Relaxed structures: AgCuAl

One point defect at a time was put into AgCuAl: Cu vacancy; Al-on-Cu antisite. The perfect cell has 27 atoms. Its lattice was held, and the atoms relaxed.

AgCuAl (Imm2), relaxed in r2SCAN+D4:
{"group": "Imm2", "cell": {"a": 3.026, "b": 3.192, "c": 8.779}, "sites": [["Ag", "2a", 0, 0, 0.0005], ["Al", "2a", 0, 0, 0.3207], ["Cu", "2a", 0, 0, 0.6788]]}

A neutral Cu vacancy in AgCuAl (Imm2), 27-atom cell, relaxed in r2SCAN:
{"group": "Imm2", "cell": {"a": 9.099, "b": 9.648, "c": 8.807}, "sites": [["Ag", "2b", 0, 0.5, 0.6632], ["Ag", "4c", 0.1624, 0, 0.1724], ["Ag", "4d", 0, 0.1912, 0.6636], ["Ag", "8e", 0.165, 0.3369, 0.1634], ["Al", "2b", 0, 0.5, 0.3514], ["Al", "4c", 0.157, 0, 0.8286], ["Al", "4d", 0, 0.1794, 0.3485], ["Al", "8e", 0.1647, 0.3459, 0.8574], ["Cu", "4c", 0.1492, 0, 0.4958], ["Cu", "4d", 0, 0.1664, 0.9838], ["Cu", "8e", 0.183, 0.3408, 0.482]]}

A neutral Cu vacancy in AgCuAl (Imm2), 27-atom cell, relaxed in r2SCAN+D4:
{"group": "Imm2", "cell": {"a": 9.079, "b": 9.575, "c": 8.779}, "sites": [["Ag", "2b", 0, 0.5, 0.6633], ["Ag", "4c", 0.1626, 0, 0.1729], ["Ag", "4d", 0, 0.1911, 0.6637], ["Ag", "8e", 0.1646, 0.3372, 0.1632], ["Al", "2b", 0, 0.5, 0.3514], ["Al", "4c", 0.1572, 0, 0.8282], ["Al", "4d", 0, 0.1793, 0.3483], ["Al", "8e", 0.1643, 0.3457, 0.8574], ["Cu", "4c", 0.1494, 0, 0.4958], ["Cu", "4d", 0, 0.1655, 0.9841], ["Cu", "8e", 0.1829, 0.3408, 0.4822]]}

A neutral Al-on-Cu antisite in AgCuAl (Imm2), 27-atom cell, relaxed in r2SCAN:
{"group": "Imm2", "cell": {"a": 9.099, "b": 9.648, "c": 8.807}, "sites": [["Ag", "2b", 0, 0.5, 0.6764], ["Ag", "4c", 0.1771, 0, 0.1678], ["Ag", "4d", 0, 0.1502, 0.6624], ["Ag", "8e", 0.16, 0.3215, 0.1633], ["Al", "2b", 0, 0.5, 0.0052], ["Al", "2b", 0, 0.5, 0.3466], ["Al", "4c", 0.1839, 0, 0.8457], ["Al", "4d", 0, 0.1508, 0.3508], ["Al", "8e", 0.1637, 0.317, 0.8409], ["Cu", "4c", 0.1932, 0, 0.4858], ["Cu", "4d", 0, 0.1473, 0.984], ["Cu", "8e", 0.1548, 0.3294, 0.4905]]}

A neutral Al-on-Cu antisite in AgCuAl (Imm2), 27-atom cell, relaxed in PBEsol:
{"group": "Imm2", "cell": {"a": 9.068, "b": 9.707, "c": 8.663}, "sites": [["Ag", "2b", 0, 0.5, 0.6778], ["Ag", "4c", 0.1806, 0, 0.1675], ["Ag", "4d", 0, 0.1478, 0.6627], ["Ag", "8e", 0.1588, 0.3216, 0.1637], ["Al", "2b", 0, 0.5, 0.0047], ["Al", "2b", 0, 0.5, 0.3491], ["Al", "4c", 0.1857, 0, 0.8452], ["Al", "4d", 0, 0.1486, 0.3484], ["Al", "8e", 0.1628, 0.3153, 0.8398], ["Cu", "4c", 0.1948, 0, 0.4857], ["Cu", "4d", 0, 0.1453, 0.9855], ["Cu", "8e", 0.1533, 0.3275, 0.4911]]}

A neutral Al-on-Cu antisite in AgCuAl (Imm2), 27-atom cell, relaxed in r2SCAN+D4:
{"group": "Imm2", "cell": {"a": 9.079, "b": 9.575, "c": 8.779}, "sites": [["Ag", "2b", 0, 0.5, 0.6759], ["Ag", "4c", 0.1762, 0, 0.1676], ["Ag", "4d", 0, 0.151, 0.6627], ["Ag", "8e", 0.1602, 0.3225, 0.1636], ["Al", "2b", 0, 0.5, 0.0048], ["Al", "2b", 0, 0.5, 0.347], ["Al", "4c", 0.1829, 0, 0.8457], ["Al", "4d", 0, 0.1519, 0.3505], ["Al", "8e", 0.1642, 0.3178, 0.8404], ["Cu", "4c", 0.1917, 0, 0.4858], ["Cu", "4d", 0, 0.1489, 0.9841], ["Cu", "8e", 0.1557, 0.3295, 0.4908]]}
